Relaxed structures: Ag5AuIn2

A uniaxial stress strained Ag5AuIn2 along [010]. Positive strain is tensile. Indices refer to the conventional cell of the ordered crystal (C222). On the tetragonal axes of the simpler crystal in which Ag and Au aren't told apart, [010] is of the type <001>. The atoms and the rest of the lattice relaxed, so that the only stress is the imposed one.

Ag5AuIn2 (C222), -1.6% uniaxial strain along [010], relaxed in PBEsol (Quantum ESPRESSO):
{"group": "C222", "cell": {"a": 5.855, "b": 8.24, "c": 5.867}, "sites": [["Ag", "2a", 0, 0, 0], ["Ag", "2b", 0, 0.5, 0], ["Ag", "2d", 0, 0, 0.5], ["Ag", "4k", 0.25, 0.25, 0.754], ["Au", "2c", 0, 0.5, 0.5], ["In", "4k", 0.25, 0.25, 0.2536]]}

Ag5AuIn2 (C222), -0.8% uniaxial strain along [010], relaxed in PBEsol (Quantum ESPRESSO):
{"group": "C222", "cell": {"a": 5.832, "b": 8.307, "c": 5.848}, "sites": [["Ag", "2a", 0, 0, 0], ["Ag", "2b", 0, 0.5, 0], ["Ag", "2d", 0, 0, 0.5], ["Ag", "4k", 0.25, 0.25, 0.7543], ["Au", "2c", 0, 0.5, 0.5], ["In", "4k", 0.25, 0.25, 0.2538]]}

Ag5AuIn2 (C222), +0.8% uniaxial strain along [010], relaxed in PBEsol (Quantum ESPRESSO):
{"group": "C222", "cell": {"a": 5.793, "b": 8.441, "c": 5.811}, "sites": [["Ag", "2a", 0, 0, 0], ["Ag", "2b", 0, 0.5, 0], ["Ag", "2d", 0, 0, 0.5], ["Ag", "4k", 0.25, 0.25, 0.7549], ["Au", "2c", 0, 0.5, 0.5], ["In", "4k", 0.25, 0.25, 0.2545]]}

Ag5AuIn2 (C222), +1.6% uniaxial strain along [010], relaxed in PBEsol (Quantum ESPRESSO):
{"group": "C222", "cell": {"a": 5.776, "b": 8.508, "c": 5.794}, "sites": [["Ag", "2a", 0, 0, 0], ["Ag", "2b", 0, 0.5, 0], ["Ag", "2d", 0, 0, 0.5], ["Ag", "4k", 0.25, 0.25, 0.7553], ["Au", "2c", 0, 0.5, 0.5], ["In", "4k", 0.25, 0.25, 0.2549]]}

Ag5AuIn2 (C222), +1.6% uniaxial strain along [010], other dimensions held, relaxed in PBEsol (Quantum ESPRESSO):
{"group": "C222", "cell": {"a": 5.812, "b": 8.508, "c": 5.829}, "sites": [["Ag", "2a", 0, 0, 0], ["Ag", "2b", 0, 0.5, 0], ["Ag", "2d", 0, 0, 0.5], ["Ag", "4k", 0.25, 0.25, 0.7551], ["Au", "2c", 0, 0.5, 0.5], ["In", "4k", 0.25, 0.25, 0.2549]]}
